Relaxed structures: BaSi

Films of BaSi with (001) faces were cut to different thicknesses. Each has the bulk's composition, and bare surfaces. The in-plane lattice was held at the bulk's, and all atoms relaxed.

BaSi (Cmcm), relaxed in PBEsol (GPAW):
{"group": "Cmcm", "cell": {"a": 4.975, "b": 11.947, "c": 4.089}, "sites": [["Ba", "4c", 0, 0.3591, 0.25], ["Si", "4c", 0, 0.0581, 0.25]]}

The (001) surface of BaSi (Cmcm), 6.1 Å film, relaxed in PBEsol (GPAW):
6
Lattice="4.9748 0 0 -2.4874 5.9735 0 0 0 17.0889" pbc="T T F"
Ba 2.487 1.609 6.246
Si 2.487 5.349 6.613
Si 0 0.743 8.544
Ba 0 4.255 8.544
Si 2.487 5.349 10.476
Ba 2.487 1.609 10.843

The (001) surface of BaSi (Cmcm), 8.2 Å film, relaxed in PBEsol (GPAW):
8
Lattice="4.9748 0 0 -2.4874 5.9735 0 0 0 19.1333" pbc="T T F"
Ba 2.487 1.261 6.226
Si 2.487 4.87 6.705
Si 0 0.489 8.458
Ba 0 4.067 8.667
Ba 2.487 1.907 10.467
Si 2.487 5.484 10.676
Si 0 1.104 12.429
Ba 0 4.712 12.908
